Relaxed structures: InGa5As4Sb2

One point defect at a time was put into InGa5As4Sb2: Ga vacancy (site 2 of 5); As-on-Ga antisite (site 2 of 5). The perfect cell has 36 atoms. Its lattice was held, and the atoms relaxed.

InGa5As4Sb2 (P3m1), relaxed in r2SCAN:
{"group": "P3m1", "cell": {"a": 4.175, "c": 20.468}, "sites": [["As", "1a", 0, 0, 0.1135], ["As", "1a", 0, 0, 0.6233], ["As", "1b", "1/3", "2/3", 0.466], ["As", "1b", "1/3", "2/3", 0.9568], ["Ga", "1a", 0, 0, 0.5031], ["Ga", "1a", 0, 0, 0.9937], ["Ga", "1b", "1/3", "2/3", 0.3463], ["Ga", "1b", "1/3", "2/3", 0.8372], ["Ga", "1c", "2/3", "1/3", 0.6604], ["In", "1c", "2/3", "1/3", 0.161], ["Sb", "1c", "2/3", "1/3", 0.2989], ["Sb", "1c", "2/3", "1/3", 0.79]]}

InGa5As4Sb2 (P3m1), relaxed in PBEsol:
{"group": "P3m1", "cell": {"a": 4.164, "c": 20.404}, "sites": [["As", "1a", 0, 0, 0.3767], ["As", "1a", 0, 0, 0.8864], ["As", "1b", "1/3", "2/3", 0.043], ["As", "1b", "1/3", "2/3", 0.5338], ["Ga", "1a", 0, 0, 0.0064], ["Ga", "1a", 0, 0, 0.4971], ["Ga", "1b", "1/3", "2/3", 0.1628], ["Ga", "1b", "1/3", "2/3", 0.6536], ["Ga", "1c", "2/3", "1/3", 0.3399], ["In", "1c", "2/3", "1/3", 0.8388], ["Sb", "1c", "2/3", "1/3", 0.2103], ["Sb", "1c", "2/3", "1/3", 0.7013]]}

A neutral Ga vacancy (site 2 of 5) in InGa5As4Sb2 (P3m1), 36-atom cell, relaxed in r2SCAN:
{"group": "P31m", "cell": {"a": 7.231, "c": 20.468}, "sites": [["As", "1a", 0, 0, 0.4562], ["As", "1a", 0, 0, 0.9586], ["As", "2b", "1/3", "2/3", 0.4638], ["As", "2b", "1/3", "2/3", 0.9578], ["As", "3c", 0, 0.3326, 0.6209], ["As", "3c", 0, 0.3335, 0.1161], ["Ga", "1a", 0, 0, 0.8384], ["Ga", "2b", "1/3", "2/3", 0.3425], ["Ga", "2b", "1/3", "2/3", 0.8378], ["Ga", "3c", 0, 0.3254, 0.4986], ["Ga", "3c", 0, 0.3345, 0.9964], ["Ga", "3c", 0, 0.6669, 0.6581], ["In", "3c", 0, 0.6671, 0.1658], ["Sb", "3c", 0, 0.6669, 0.7891], ["Sb", "3c", 0, 0.7178, 0.3039]]}

A neutral Ga vacancy (site 2 of 5) in InGa5As4Sb2 (P3m1), 36-atom cell, relaxed in PBEsol:
{"group": "P31m", "cell": {"a": 7.212, "c": 20.404}, "sites": [["As", "1a", 0, 0, 0.4513], ["As", "1a", 0, 0, 0.9594], ["As", "2b", "1/3", "2/3", 0.4633], ["As", "2b", "1/3", "2/3", 0.9585], ["As", "3c", 0, 0.3321, 0.6199], ["As", "3c", 0, 0.3336, 0.1174], ["Ga", "1a", 0, 0, 0.8388], ["Ga", "2b", "1/3", "2/3", 0.3418], ["Ga", "2b", "1/3", "2/3", 0.8382], ["Ga", "3c", 0, 0.3242, 0.4972], ["Ga", "3c", 0, 0.3347, 0.9971], ["Ga", "3c", 0, 0.6666, 0.657], ["In", "3c", 0, 0.6674, 0.1675], ["Sb", "3c", 0, 0.6668, 0.7885], ["Sb", "3c", 0, 0.7241, 0.3057]]}

A neutral As-on-Ga antisite (site 2 of 5) in InGa5As4Sb2 (P3m1), 36-atom cell, spin-polarized, relaxed in r2SCAN:
{"group": "P31m", "cell": {"a": 7.231, "c": 20.468}, "sites": [["As", "1a", 0, 0, 0.3489], ["As", "1a", 0, 0, 0.4777], ["As", "1a", 0, 0, 0.9557], ["As", "2b", "1/3", "2/3", 0.4676], ["As", "2b", "1/3", "2/3", 0.9558], ["As", "3c", 0, 0.3333, 0.1113], ["As", "3c", 0, 0.3353, 0.6256], ["Ga", "1a", 0, 0, 0.8365], ["Ga", "2b", "1/3", "2/3", 0.3483], ["Ga", "2b", "1/3", "2/3", 0.8362], ["Ga", "3c", 0, 0.3329, 0.9913], ["Ga", "3c", 0, 0.336, 0.5062], ["Ga", "3c", 0, 0.6675, 0.6611], ["In", "3c", 0, 0.6668, 0.1574], ["Sb", "3c", 0, 0.658, 0.2953], ["Sb", "3c", 0, 0.6671, 0.7902]]}

A neutral As-on-Ga antisite (site 2 of 5) in InGa5As4Sb2 (P3m1), 36-atom cell, spin-polarized, relaxed in PBEsol:
{"group": "P31m", "cell": {"a": 7.212, "c": 20.404}, "sites": [["As", "1a", 0, 0, 0.3481], ["As", "1a", 0, 0, 0.4753], ["As", "1a", 0, 0, 0.9562], ["As", "2b", "1/3", "2/3", 0.4682], ["As", "2b", "1/3", "2/3", 0.9563], ["As", "3c", 0, 0.3337, 0.1115], ["As", "3c", 0, 0.3344, 0.6255], ["Ga", "1a", 0, 0, 0.8367], ["Ga", "2b", "1/3", "2/3", 0.3488], ["Ga", "2b", "1/3", "2/3", 0.8365], ["Ga", "3c", 0, 0.3329, 0.991], ["Ga", "3c", 0, 0.3361, 0.5058], ["Ga", "3c", 0, 0.6671, 0.6611], ["In", "3c", 0, 0.6673, 0.1575], ["Sb", "3c", 0, 0.6569, 0.2954], ["Sb", "3c", 0, 0.6669, 0.7902]]}
